Relaxed structures: ZrWTi2N4

Shear strain was applied to ZrWTi2N4 between [1-100] and [11-20]. The strain is the decrease of the right angle between them, in hundredths of a radian. Only the atoms relaxed in the strained cells.

ZrWTi2N4 (P-3m1), +2.25% shear strain between [1-100] and [11-20], relaxed in PBEsol (VASP):
{"group": "P-1", "cell": {"a": 2.901, "b": 2.93, "c": 11.069, "alpha": 90.0, "beta": 90.0, "gamma": 119.03}, "sites": [["N", "2i", 0.3333, 0.6613, 0.6261], ["N", "2i", 0.3335, 0.6628, 0.1392], ["Ti", "2i", 0, 0.0006, 0.2523], ["W", "1b", 0, 0, 0.5], ["Zr", "1a", 0, 0, 0]]}

ZrWTi2N4 (P-3m1), +4.5% shear strain between [1-100] and [11-20], relaxed in PBEsol (VASP):
{"group": "P-1", "cell": {"a": 2.873, "b": 2.93, "c": 11.069, "alpha": 90.0, "beta": 90.0, "gamma": 118.05}, "sites": [["N", "2i", 0.333, 0.6559, 0.6261], ["N", "2i", 0.3339, 0.6589, 0.1392], ["Ti", "2i", 0.0002, 0.0011, 0.2523], ["W", "1b", 0, 0, 0.5], ["Zr", "1a", 0, 0, 0]]}

ZrWTi2N4 (P-3m1), +6.75% shear strain between [1-100] and [11-20], relaxed in PBEsol (VASP):
{"group": "P-1", "cell": {"a": 2.845, "b": 2.931, "c": 11.069, "alpha": 90.0, "beta": 90.0, "gamma": 117.07}, "sites": [["N", "2i", 0.3326, 0.6509, 0.626], ["N", "2i", 0.3347, 0.6551, 0.1391], ["Ti", "2i", 0.0005, 0.0015, 0.2522], ["W", "1b", 0, 0, 0.5], ["Zr", "1a", 0, 0, 0]]}
